Relaxed structures: Ba2YCu3O8

Biaxial strain was applied to Ba2YCu3O8 in the (001) plane. Positive strain is tensile. Indices refer to the conventional cell of the ordered crystal (P4/mmm). The atoms and the rest of the lattice relaxed, so that the only stress is the imposed one.

Ba2YCu3O8 (P4/mmm), -1% biaxial strain in the (001) plane, relaxed in r2SCAN:
{"group": "P4/mmm", "cell": {"a": 3.842, "c": 11.505}, "sites": [["Ba", "2h", 0.5, 0.5, 0.17], ["Cu", "1a", 0, 0, 0], ["Cu", "2g", 0, 0, 0.3467], ["O", "2f", 0, 0.5, 0], ["O", "2g", 0, 0, 0.1708], ["O", "4i", 0, 0.5, 0.3778], ["Y", "1d", 0.5, 0.5, 0.5]]}

Ba2YCu3O8 (P4/mmm), -1% biaxial strain in the (001) plane, relaxed in PBE:
{"group": "P4/mmm", "cell": {"a": 3.878, "c": 11.68}, "sites": [["Ba", "2h", 0.5, 0.5, 0.1684], ["Cu", "1a", 0, 0, 0], ["Cu", "2g", 0, 0, 0.3458], ["O", "2f", 0, 0.5, 0], ["O", "2g", 0, 0, 0.1722], ["O", "4i", 0, 0.5, 0.3795], ["Y", "1d", 0.5, 0.5, 0.5]]}

Ba2YCu3O8 (P4/mmm), -2% biaxial strain in the (001) plane, relaxed in r2SCAN:
{"group": "P4/mmm", "cell": {"a": 3.803, "c": 11.596}, "sites": [["Ba", "2h", 0.5, 0.5, 0.1701], ["Cu", "1a", 0, 0, 0], ["Cu", "2g", 0, 0, 0.3463], ["O", "2f", 0, 0.5, 0], ["O", "2g", 0, 0, 0.1704], ["O", "4i", 0, 0.5, 0.3781], ["Y", "1d", 0.5, 0.5, 0.5]]}

Ba2YCu3O8 (P4/mmm), -2% biaxial strain in the (001) plane, relaxed in PBE:
{"group": "P4/mmm", "cell": {"a": 3.838, "c": 11.778}, "sites": [["Ba", "2h", 0.5, 0.5, 0.1684], ["Cu", "1a", 0, 0, 0], ["Cu", "2g", 0, 0, 0.3455], ["O", "2f", 0, 0.5, 0], ["O", "2g", 0, 0, 0.1723], ["O", "4i", 0, 0.5, 0.38], ["Y", "1d", 0.5, 0.5, 0.5]]}

Ba2YCu3O8 (P4/mmm), -3% biaxial strain in the (001) plane, relaxed in r2SCAN:
{"group": "P4/mmm", "cell": {"a": 3.764, "c": 11.696}, "sites": [["Ba", "2h", 0.5, 0.5, 0.17], ["Cu", "1a", 0, 0, 0], ["Cu", "2g", 0, 0, 0.346], ["O", "2f", 0, 0.5, 0], ["O", "2g", 0, 0, 0.17], ["O", "4i", 0, 0.5, 0.3786], ["Y", "1d", 0.5, 0.5, 0.5]]}

Ba2YCu3O8 (P4/mmm), -3% biaxial strain in the (001) plane, relaxed in PBE:
{"group": "P4/mmm", "cell": {"a": 3.799, "c": 11.885}, "sites": [["Ba", "2h", 0.5, 0.5, 0.1684], ["Cu", "1a", 0, 0, 0], ["Cu", "2g", 0, 0, 0.3451], ["O", "2f", 0, 0.5, 0], ["O", "2g", 0, 0, 0.1725], ["O", "4i", 0, 0.5, 0.3805], ["Y", "1d", 0.5, 0.5, 0.5]]}

Ba2YCu3O8 (P4/mmm), -3% biaxial strain in the (001) plane, other dimensions held, relaxed in r2SCAN:
{"group": "P4/mmm", "cell": {"a": 3.764, "c": 11.418}, "sites": [["Ba", "2h", 0.5, 0.5, 0.1714], ["Cu", "1a", 0, 0, 0], ["Cu", "2g", 0, 0, 0.3468], ["O", "2f", 0, 0.5, 0], ["O", "2g", 0, 0, 0.1707], ["O", "4i", 0, 0.5, 0.3773], ["Y", "1d", 0.5, 0.5, 0.5]]}

Ba2YCu3O8 (P4/mmm), -3% biaxial strain in the (001) plane, other dimensions held, relaxed in PBE:
{"group": "P4/mmm", "cell": {"a": 3.799, "c": 11.592}, "sites": [["Ba", "2h", 0.5, 0.5, 0.1701], ["Cu", "1a", 0, 0, 0], ["Cu", "2g", 0, 0, 0.3458], ["O", "2f", 0, 0.5, 0], ["O", "2g", 0, 0, 0.1721], ["O", "4i", 0, 0.5, 0.3789], ["Y", "1d", 0.5, 0.5, 0.5]]}
